Relaxed structures: NiP2

Biaxial strain was applied to NiP2 in the (010) plane. Positive strain is tensile. The atoms and the rest of the lattice relaxed, so that the only stress is the imposed one.

NiP2 (C2/c), relaxed in r2SCAN (VASP):
{"group": "C2/c", "cell": {"a": 6.459, "b": 5.568, "c": 5.591, "beta": 119.14}, "sites": [["Ni", "4d", 0.25, 0.25, 0.5], ["P", "8f", 0.1951, 0.1153, 0.8334]]}

NiP2 (C2/c), relaxed in GAM (VASP):
{"group": "C2/c", "cell": {"a": 6.606, "b": 5.545, "c": 5.582, "beta": 119.16}, "sites": [["Ni", "4d", 0.25, 0.25, 0.5], ["P", "8f", 0.187, 0.1191, 0.8311]]}

NiP2 (C2/c), relaxed in vdW-DF-cx (SIESTA):
{"group": "C2/c", "cell": {"a": 6.282, "b": 5.632, "c": 5.641, "beta": 119.69}, "sites": [["Ni", "4d", 0.25, 0.25, 0.5], ["P", "8f", 0.2043, 0.113, 0.8372]]}

NiP2 (C2/c), -1.5% biaxial strain in the (010) plane, relaxed in r2SCAN (VASP):
{"group": "C2/c", "cell": {"a": 6.363, "b": 5.6, "c": 5.507, "beta": 119.15}, "sites": [["Ni", "4d", 0.25, 0.25, 0.5], ["P", "8f", 0.1974, 0.1138, 0.8355]]}

NiP2 (C2/c), -1.5% biaxial strain in the (010) plane, relaxed in PBEsol (VASP):
{"group": "C2/c", "cell": {"a": 6.223, "b": 5.601, "c": 5.495, "beta": 119.67}, "sites": [["Ni", "4d", 0.25, 0.25, 0.5], ["P", "8f", 0.2033, 0.1118, 0.8376]]}

NiP2 (C2/c), -1.5% biaxial strain in the (010) plane, relaxed in GAM (VASP):
{"group": "C2/c", "cell": {"a": 6.507, "b": 5.581, "c": 5.498, "beta": 119.16}, "sites": [["Ni", "4d", 0.25, 0.25, 0.5], ["P", "8f", 0.1892, 0.1171, 0.8332]]}

NiP2 (C2/c), -1.5% biaxial strain in the (010) plane, relaxed in vdW-DF-cx (SIESTA):
{"group": "C2/c", "cell": {"a": 6.187, "b": 5.666, "c": 5.557, "beta": 119.69}, "sites": [["Ni", "4d", 0.25, 0.25, 0.5], ["P", "8f", 0.2068, 0.1115, 0.8395]]}

NiP2 (C2/c), +1.5% biaxial strain in the (010) plane, relaxed in r2SCAN (VASP):
{"group": "C2/c", "cell": {"a": 6.557, "b": 5.538, "c": 5.675, "beta": 119.15}, "sites": [["Ni", "4d", 0.25, 0.25, 0.5], ["P", "8f", 0.1928, 0.1167, 0.8316]]}

NiP2 (C2/c), +1.5% biaxial strain in the (010) plane, relaxed in PBEsol (VASP):
{"group": "C2/c", "cell": {"a": 6.413, "b": 5.533, "c": 5.662, "beta": 119.67}, "sites": [["Ni", "4c", 0.25, 0.25, 0], ["P", "8f", 0.1983, 0.1149, 0.333]]}

NiP2 (C2/c), +1.5% biaxial strain in the (010) plane, relaxed in GAM (VASP):
{"group": "C2/c", "cell": {"a": 6.706, "b": 5.511, "c": 5.665, "beta": 119.16}, "sites": [["Ni", "4d", 0.25, 0.25, 0.5], ["P", "8f", 0.1848, 0.121, 0.8293]]}

NiP2 (C2/c), +1.5% biaxial strain in the (010) plane, relaxed in vdW-DF-cx (SIESTA):
{"group": "C2/c", "cell": {"a": 6.376, "b": 5.601, "c": 5.726, "beta": 119.69}, "sites": [["Ni", "4c", 0.25, 0.25, 0], ["P", "8f", 0.2019, 0.1144, 0.335]]}

NiP2 (C2/c), +3% biaxial strain in the (010) plane, relaxed in r2SCAN (VASP):
{"group": "C2/c", "cell": {"a": 6.654, "b": 5.509, "c": 5.759, "beta": 119.15}, "sites": [["Ni", "4c", 0.25, 0.25, 0], ["P", "8f", 0.1906, 0.118, 0.33]]}

NiP2 (C2/c), +3% biaxial strain in the (010) plane, relaxed in PBEsol (VASP):
{"group": "C2/c", "cell": {"a": 6.507, "b": 5.502, "c": 5.746, "beta": 119.67}, "sites": [["Ni", "4c", 0.25, 0.25, 0], ["P", "8f", 0.1959, 0.1163, 0.331]]}

NiP2 (C2/c), +3% biaxial strain in the (010) plane, relaxed in GAM (VASP):
{"group": "C2/c", "cell": {"a": 6.805, "b": 5.478, "c": 5.749, "beta": 119.16}, "sites": [["Ni", "4d", 0.25, 0.25, 0.5], ["P", "8f", 0.1827, 0.1228, 0.8277]]}

NiP2 (C2/c), +3% biaxial strain in the (010) plane, relaxed in vdW-DF-cx (SIESTA):
{"group": "C2/c", "cell": {"a": 6.47, "b": 5.57, "c": 5.811, "beta": 119.69}, "sites": [["Ni", "4c", 0.25, 0.25, 0], ["P", "8f", 0.1994, 0.1158, 0.333]]}

NiP2 (C2/c), +3% biaxial strain in the (010) plane, other dimensions held, relaxed in r2SCAN (VASP):
{"group": "C2/c", "cell": {"a": 6.654, "b": 5.568, "c": 5.759, "beta": 119.15}, "sites": [["Ni", "4d", 0.25, 0.25, 0.5], ["P", "8f", 0.1912, 0.1173, 0.8308]]}

NiP2 (C2/c), +3% biaxial strain in the (010) plane, other dimensions held, relaxed in PBEsol (VASP):
{"group": "C2/c", "cell": {"a": 6.507, "b": 5.566, "c": 5.746, "beta": 119.67}, "sites": [["Ni", "4c", 0.25, 0.25, 0], ["P", "8f", 0.1965, 0.1155, 0.3321]]}

NiP2 (C2/c), +3% biaxial strain in the (010) plane, other dimensions held, relaxed in GAM (VASP):
{"group": "C2/c", "cell": {"a": 6.805, "b": 5.545, "c": 5.749, "beta": 119.16}, "sites": [["Ni", "4d", 0.25, 0.25, 0.5], ["P", "8f", 0.1833, 0.1219, 0.8289]]}

NiP2 (C2/c), +3% biaxial strain in the (010) plane, other dimensions held, relaxed in vdW-DF-cx (SIESTA):
{"group": "C2/c", "cell": {"a": 6.47, "b": 5.632, "c": 5.811, "beta": 119.69}, "sites": [["Ni", "4c", 0.25, 0.25, 0], ["P", "8f", 0.2, 0.115, 0.334]]}
